Relaxed structures: Cr2Ta2C3

Films of Cr2Ta2C3 were cut with (001) or (110) faces. Each has the bulk's composition, and bare surfaces. Indices refer to the conventional cell of the ordered crystal (C2/m). The in-plane lattice was held at the bulk's, and all atoms relaxed.

Cr2Ta2C3 (C2/m), relaxed in PBEsol (our DFT code):
{"group": "C2/m", "cell": {"a": 10.286, "b": 3.001, "c": 5.117, "beta": 109.24}, "sites": [["C", "2a", 0, 0, 0], ["C", "4i", 0.2434, 0, 0.7454], ["Cr", "4i", 0.1556, 0, 0.3414], ["Ta", "4i", 0.1109, 0.5, 0.8373]]}

The (001) surface of Cr2Ta2C3 (C2/m), 9.7 Å film, spin-polarized, relaxed in PBEsol (our DFT code):
14
Lattice="5.3573 -0.0003 0 -0.8403 2.8807 0 0 0 21.1291" pbc="T T F"
Cr 2.596 0.757 6.603
C 3.317 2.53 6.793
Ta -0.219 1.499 7.416
C 1.617 0.472 8.144
Ta 2.527 2.3 8.991
C 4.411 1.286 9.387
Cr 0.637 0.186 9.787
Cr 4.219 1.231 11.342
C 0.445 0.13 11.743
Ta 1.488 1.997 12.138
C 3.239 0.945 12.985
Ta 4.235 2.798 13.713
C 0.699 1.767 14.336
Cr 2.26 0.659 14.526

The (001) surface of Cr2Ta2C3 (C2/m), 9.7 Å film, spin-polarized, relaxed in r2SCAN (VASP) (doubtful):
14
Lattice="5.3851 -0.0058 0 -0.8476 2.9059 0 0 0 21.1291" pbc="T T F"
Cr 2.751 0.802 6.376
C 3.5 2.597 6.747
Ta -0.091 1.55 7.437
C 1.723 0.503 8.099
Ta 2.599 2.334 8.865
C 4.512 1.316 9.366
Cr 0.704 0.205 9.833
Cr 4.175 1.218 11.296
C 0.368 0.107 11.763
Ta 1.433 1.995 12.264
C 3.156 0.921 13.03
Ta 4.123 2.779 13.692
C 0.532 1.732 14.382
Cr 2.129 0.621 14.753

The (110) surface of Cr2Ta2C3 (C2/m), 8.6 Å film, relaxed in PBEsol (our DFT code):
21
Lattice="5.1169 0.0002 0 -1.6945 5.0823 0 0 0 20.9634" pbc="T T F"
Ta -0.603 4.415 6.654
C 2.951 3.211 6.877
Cr 1.347 2.318 7.412
C 0.048 0.903 7.492
Cr 2.24 4.607 8.13
C 0.453 3.725 8.31
Ta 3.915 2.305 8.675
Ta 1.231 0.327 9.39
C 3.004 4.015 9.777
Cr 1.225 3.213 10.05
C 0 1.771 10.482
Cr 3.893 0.33 10.913
C 0.418 4.609 11.186
Ta 3.886 3.216 11.573
Ta 1.202 1.238 12.289
C 2.969 4.9 12.653
Cr 1.182 4.017 12.833
C -0.048 2.639 13.472
Cr 3.77 1.225 13.551
C 2.166 0.332 14.086
Ta -1.091 4.21 14.309

The (110) surface of Cr2Ta2C3 (C2/m), 8.6 Å film, relaxed in r2SCAN (VASP):
21
Lattice="5.1598 -0.0008 0 -1.7097 5.1065 0 0 0 20.9634" pbc="T T F"
Ta -0.626 4.414 6.628
C 2.978 3.208 6.845
Cr 1.344 2.35 7.365
C 0.064 0.908 7.467
Cr 2.269 4.622 8.12
C 0.452 3.75 8.288
Ta 3.949 2.298 8.659
Ta 1.241 0.33 9.384
C 3.04 4.021 9.775
Cr 1.234 3.238 10.043
C 0 1.78 10.482
Cr 3.925 0.32 10.92
C 0.41 4.644 11.188
Ta 3.918 3.228 11.579
Ta 1.21 1.26 12.305
C 2.998 4.915 12.675
Cr 1.18 4.043 12.843
C -0.064 2.652 13.496
Cr 3.816 1.208 13.598
C 2.181 0.35 14.118
Ta -1.084 4.251 14.336
